Relaxed structures: Sc2Ga2AlN5

One point defect at a time was put into Sc2Ga2AlN5: Sc-on-Al antisite; Ga-on-Al antisite. The perfect cell has 40 atoms. Its lattice was held, and the atoms relaxed.

A neutral Sc-on-Al antisite in Sc2Ga2AlN5 (R-3m), 40-atom cell, relaxed in PBEsol (Quantum ESPRESSO):
{"group": "R-3m", "cell": {"a": 6.102, "c": 36.787}, "sites": [["Al", "9e", 0, 0.5, 0], ["Ga", "6c", 0, 0, 0.1995], ["Ga", "18h", 0.0005, 0.5002, 0.8005], ["N", "3b", 0, 0, 0.5], ["N", "6c", 0, 0, 0.1017], ["N", "6c", 0, 0, 0.3028], ["N", "9d", 0, 0.5, 0.5], ["N", "18h", 0.0016, 0.5008, 0.898], ["N", "18h", 0.0084, 0.5042, 0.3011], ["Sc", "3a", 0, 0, 0], ["Sc", "6c", 0, 0, 0.401], ["Sc", "18h", 0.0013, 0.5007, 0.4004]]}

A neutral Ga-on-Al antisite in Sc2Ga2AlN5 (R-3m), 40-atom cell, relaxed in PBEsol (Quantum ESPRESSO):
{"group": "R-3m", "cell": {"a": 6.102, "c": 36.787}, "sites": [["Al", "9e", 0, 0.5, 0], ["Ga", "3a", 0, 0, 0], ["Ga", "6c", 0, 0, 0.1998], ["Ga", "18h", 0.0002, 0.5001, 0.8003], ["N", "3b", 0, 0, 0.5], ["N", "6c", 0, 0, 0.1013], ["N", "6c", 0, 0, 0.3025], ["N", "9d", 0, 0.5, 0.5], ["N", "18h", 0.0009, 0.5005, 0.8985], ["N", "18h", 0.0064, 0.5032, 0.3022], ["Sc", "6c", 0, 0, 0.4003], ["Sc", "18h", 0.0001, 0.5, 0.3996]]}
